Computed properties of Ca3AlNbO7 (I4mm)

Ca3AlNbO7 was built from Sr3GaNbO7 (I4mm; itself made from Sr3Ti2O7 by substitution) by replacing Ga by Al, then replacing Sr by Ca.

Method
PBEsol: plane-wave DFT (VASP), gave the structure
SevenNet-l3i5: machine-learned potential, relaxed for itself

Computing times, on virtual CPUs of a shared server
Method | k-points | One run
PBEsol (VASP) | 6×6×6 | 3.1 min on 1 CPU
SevenNet-l3i5 | n/a | 1.2 s on 1 CPU
One run is the wall time to compute the 12-atom cell from scratch, at fixed geometry with those k-points, plus any analysis of its bands, orbitals and charges, which differs between methods.

A machine-learned potential finds that this structure, once disturbed, distorts and gains at least 45 meV per atom.

Structure
The crystal is tetragonal (I4mm). Its primitive cell in POSCAR format:
Ca3AlNbO7
1.0
-3.8362 0 0
0 -3.8362 0
-1.9181 1.9181 9.8802
O Al Ca Nb
7 1 3 1
Direct
0.4035 0.0965 0.1929
0.8024 0.1976 0.3951
0.0008 0.9992 0.9984
0.1042 0.3958 0.7916
0.6042 0.8958 0.7916
0.9035 0.5965 0.1929
0.2007 0.7993 0.5986
0.8963 0.1037 0.2074
0.3173 0.6827 0.3654
0.475 0.525 0.0501
0.6947 0.3053 0.6107
0.0973 0.9027 0.8054

Nb has 6 O at 1.91 to 2.04 Å; Al has 6 O at 1.86 to 2.06 Å.

Properties
Property | PBEsol | SevenNet-l3i5
Band gap (eV) | 0.61 | n/a
Formation energy (eV/atom) | −3.032 | −2.864
Volume per atom (Å³) | 12.12 | 12.70
Harmonic-mean electron mass (m_e) | 0.402 | n/a
Harmonic-mean hole mass (m_e) | 1.29 | n/a

In PBEsol the gap is indirect; the valence edge is mainly O p; the conduction edge is mainly Nb d.

Stability
At 0 K, SevenNet-l3i5 finds it unstable, with imaginary vibration at the zone centre (down to 48i cm⁻¹).